Relaxed structures: Ga4Al2N3As3

In Ga4Al2N3As3, one Ga atom in 12 (site 3 of 4) was replaced by Zn, Ge or In. All runs used one cell of 36 atoms, in which the atoms and the lattice relaxed.

Ga4Al2N3As3 (P3m1), relaxed in r2SCAN (VASP):
{"group": "P3m1", "cell": {"a": 3.599, "c": 17.512}, "sites": [["Al", "1a", 0, 0, 0.1825], ["Al", "1a", 0, 0, 0.4517], ["As", "1a", 0, 0, 0.7094], ["As", "1b", "1/3", "2/3", 0.5126], ["As", "1b", "1/3", "2/3", 0.9068], ["Ga", "1a", 0, 0, 0.8473], ["Ga", "1b", "1/3", "2/3", 0.048], ["Ga", "1b", "1/3", "2/3", 0.3165], ["Ga", "1b", "1/3", "2/3", 0.6496], ["N", "1a", 0, 0, 0.0756], ["N", "1a", 0, 0, 0.3441], ["N", "1b", "1/3", "2/3", 0.206]]}

Ga4Al2N3As3 (P3m1), relaxed in PBEsol (Quantum ESPRESSO):
{"group": "P3m1", "cell": {"a": 3.588, "c": 17.556}, "sites": [["Al", "1a", 0, 0, 0.1836], ["Al", "1a", 0, 0, 0.4495], ["As", "1a", 0, 0, 0.7098], ["As", "1b", "1/3", "2/3", 0.5122], ["As", "1b", "1/3", "2/3", 0.9086], ["Ga", "1a", 0, 0, 0.8474], ["Ga", "1b", "1/3", "2/3", 0.0505], ["Ga", "1b", "1/3", "2/3", 0.3161], ["Ga", "1b", "1/3", "2/3", 0.6486], ["N", "1a", 0, 0, 0.0762], ["N", "1a", 0, 0, 0.342], ["N", "1b", "1/3", "2/3", 0.2055]]}

Ga4Al2N3As3 (P3m1), relaxed in LDA (CP2K):
{"group": "P3m1", "cell": {"a": 3.561, "c": 17.431}, "sites": [["Al", "1a", 0, 0, 0.183], ["Al", "1a", 0, 0, 0.4505], ["As", "1a", 0, 0, 0.7096], ["As", "1b", "1/3", "2/3", 0.5121], ["As", "1b", "1/3", "2/3", 0.908], ["Ga", "1a", 0, 0, 0.8472], ["Ga", "1b", "1/3", "2/3", 0.0494], ["Ga", "1b", "1/3", "2/3", 0.3166], ["Ga", "1b", "1/3", "2/3", 0.6486], ["N", "1a", 0, 0, 0.0759], ["N", "1a", 0, 0, 0.3432], ["N", "1b", "1/3", "2/3", 0.2058]]}

Zn substituting for Ga (site 3 of 4) in Ga4Al2N3As3 (P3m1), 1 in 12, relaxed in r2SCAN (VASP):
{"group": "P31m", "cell": {"a": 6.203, "c": 17.526}, "sites": [["Al", "3c", 0, 0.3339, 0.8161], ["Al", "3c", 0, 0.3394, 0.5516], ["As", "1a", 0, 0, 0.0871], ["As", "1a", 0, 0, 0.492], ["As", "2b", "1/3", "2/3", 0.0922], ["As", "2b", "1/3", "2/3", 0.4857], ["As", "3c", 0, 0.3291, 0.2904], ["Ga", "1a", 0, 0, 0.3553], ["Ga", "1a", 0, 0, 0.9407], ["Ga", "2b", "1/3", "2/3", 0.3499], ["Ga", "2b", "1/3", "2/3", 0.6851], ["Ga", "2b", "1/3", "2/3", 0.9488], ["Ga", "3c", 0, 0.3283, 0.1525], ["N", "1a", 0, 0, 0.8011], ["N", "2b", "1/3", "2/3", 0.7955], ["N", "3c", 0, 0.3382, 0.9238], ["N", "3c", 0, 0.3556, 0.6571], ["Zn", "1a", 0, 0, 0.6852]]}

Zn substituting for Ga (site 3 of 4) in Ga4Al2N3As3 (P3m1), 1 in 12, relaxed in PBEsol (Quantum ESPRESSO):
{"group": "P31m", "cell": {"a": 6.188, "c": 17.556}, "sites": [["Al", "3c", 0, 0.334, 0.815], ["Al", "3c", 0, 0.3383, 0.5531], ["As", "1a", 0, 0, 0.0856], ["As", "1a", 0, 0, 0.4919], ["As", "2b", "1/3", "2/3", 0.091], ["As", "2b", "1/3", "2/3", 0.4865], ["As", "3c", 0, 0.3291, 0.2901], ["Ga", "1a", 0, 0, 0.3558], ["Ga", "1a", 0, 0, 0.9388], ["Ga", "2b", "1/3", "2/3", 0.3508], ["Ga", "2b", "1/3", "2/3", 0.6853], ["Ga", "2b", "1/3", "2/3", 0.9472], ["Ga", "3c", 0, 0.3278, 0.1524], ["N", "1a", 0, 0, 0.8013], ["N", "2b", "1/3", "2/3", 0.7955], ["N", "3c", 0, 0.3383, 0.9232], ["N", "3c", 0, 0.353, 0.6591], ["Zn", "1a", 0, 0, 0.6857]]}

In substituting for Ga (site 3 of 4) in Ga4Al2N3As3 (P3m1), 1 in 12, relaxed in r2SCAN (VASP):
{"group": "P31m", "cell": {"a": 6.258, "c": 17.604}, "sites": [["Al", "3c", 0, 0.3377, 0.8209], ["Al", "3c", 0, 0.3482, 0.5456], ["As", "1a", 0, 0, 0.0908], ["As", "1a", 0, 0, 0.4944], ["As", "2b", "1/3", "2/3", 0.0958], ["As", "2b", "1/3", "2/3", 0.4812], ["As", "3c", 0, 0.326, 0.2901], ["Ga", "1a", 0, 0, 0.3557], ["Ga", "1a", 0, 0, 0.95], ["Ga", "2b", "1/3", "2/3", 0.3456], ["Ga", "2b", "1/3", "2/3", 0.6843], ["Ga", "2b", "1/3", "2/3", 0.9556], ["Ga", "3c", 0, 0.3284, 0.1527], ["In", "1a", 0, 0, 0.6772], ["N", "1a", 0, 0, 0.8004], ["N", "2b", "1/3", "2/3", 0.7951], ["N", "3c", 0, 0.3375, 0.927], ["N", "3c", 0, 0.3657, 0.6524]]}

In substituting for Ga (site 3 of 4) in Ga4Al2N3As3 (P3m1), 1 in 12, relaxed in PBEsol (Quantum ESPRESSO):
{"group": "P31m", "cell": {"a": 6.233, "c": 17.656}, "sites": [["Al", "3c", 0, 0.6505, 0.4525], ["Al", "3c", 0, 0.6622, 0.1801], ["As", "1a", 0, 0, 0.5043], ["As", "1a", 0, 0, 0.9111], ["As", "2b", "1/3", "2/3", 0.519], ["As", "2b", "1/3", "2/3", 0.9056], ["As", "3c", 0, 0.6765, 0.7103], ["Ga", "1a", 0, 0, 0.0524], ["Ga", "1a", 0, 0, 0.6419], ["Ga", "2b", "1/3", "2/3", 0.0464], ["Ga", "2b", "1/3", "2/3", 0.3152], ["Ga", "2b", "1/3", "2/3", 0.6543], ["Ga", "3c", 0, 0.6723, 0.8472], ["In", "1a", 0, 0, 0.3223], ["N", "1a", 0, 0, 0.1993], ["N", "2b", "1/3", "2/3", 0.2046], ["N", "3c", 0, 0.6335, 0.3458], ["N", "3c", 0, 0.6625, 0.0736]]}

In substituting for Ga (site 3 of 4) in Ga4Al2N3As3 (P3m1), 1 in 12, relaxed in LDA (CP2K):
{"group": "P31m", "cell": {"a": 6.19, "c": 17.534}, "sites": [["Al", "3c", 0, 0.6509, 0.4533], ["Al", "3c", 0, 0.6626, 0.1796], ["As", "1a", 0, 0, 0.5044], ["As", "1a", 0, 0, 0.9103], ["As", "2b", "1/3", "2/3", 0.5188], ["As", "2b", "1/3", "2/3", 0.9052], ["As", "3c", 0, 0.676, 0.71], ["Ga", "1a", 0, 0, 0.0512], ["Ga", "1a", 0, 0, 0.6422], ["Ga", "2b", "1/3", "2/3", 0.0457], ["Ga", "2b", "1/3", "2/3", 0.3157], ["Ga", "2b", "1/3", "2/3", 0.654], ["Ga", "3c", 0, 0.6718, 0.847], ["In", "1a", 0, 0, 0.323], ["N", "1a", 0, 0, 0.1994], ["N", "2b", "1/3", "2/3", 0.2048], ["N", "3c", 0, 0.633, 0.347], ["N", "3c", 0, 0.6627, 0.0734]]}
